Relaxed structures: Li2AlGa2As

Biaxial strain was applied to Li2AlGa2As in the (10-10) plane. Positive strain is tensile. Indices refer to the conventional cell of the ordered crystal (P3m1). The atoms and the rest of the lattice relaxed, so that the only stress is the imposed one.

Li2AlGa2As (P3m1), -1.5% biaxial strain in the (10-10) plane, relaxed in PBEsol (GPAW):
{"group": "Cm", "cell": {"a": 7.521, "b": 4.218, "c": 6.667, "beta": 90.17}, "sites": [["Al", "2a", 0.1651, 0.5, 0.9619], ["As", "2a", 0.3358, 0, 0.43], ["Ga", "2a", 0.1661, 0.5, 0.571], ["Ga", "2a", 0.3354, 0, 0.033], ["Li", "2a", 0.0042, 0, 0.2263], ["Li", "2a", 0.4935, 0.5, 0.7778]]}

Li2AlGa2As (P3m1), +1.5% biaxial strain in the (10-10) plane, relaxed in PBEsol (GPAW):
{"group": "Cm", "cell": {"a": 7.331, "b": 4.347, "c": 6.87, "beta": 90.17}, "sites": [["Al", "2a", 0.332, 0, 0.9587], ["As", "2a", 0.1687, 0.5, 0.4277], ["Ga", "2a", 0.1685, 0.5, 0.036], ["Ga", "2a", 0.3329, 0, 0.5712], ["Li", "2a", 0.0038, 0, 0.225], ["Li", "2a", 0.4941, 0.5, 0.7814]]}

Li2AlGa2As (P3m1), +3% biaxial strain in the (10-10) plane, relaxed in PBEsol (GPAW):
{"group": "Cm", "cell": {"a": 7.247, "b": 4.411, "c": 6.971, "beta": 90.35}, "sites": [["Al", "2a", 0.3308, 0, 0.9572], ["As", "2a", 0.1709, 0.5, 0.4269], ["Ga", "2a", 0.1703, 0.5, 0.0377], ["Ga", "2a", 0.332, 0, 0.5709], ["Li", "2a", 0.0078, 0, 0.2257], ["Li", "2a", 0.4882, 0.5, 0.7816]]}

Li2AlGa2As (P3m1), +3% biaxial strain in the (10-10) plane, other dimensions held, relaxed in PBEsol (GPAW):
{"group": "Cm", "cell": {"a": 7.417, "b": 4.411, "c": 6.971, "beta": 90.0}, "sites": [["Al", "2a", 0.3319, 0, 0.0421], ["As", "2a", 0.1689, 0.5, 0.5735], ["Ga", "2a", 0.1684, 0.5, 0.9642], ["Ga", "2a", 0.333, 0, 0.4296], ["Li", "2a", 0.0039, 0, 0.7735], ["Li", "2a", 0.4938, 0.5, 0.2172]]}
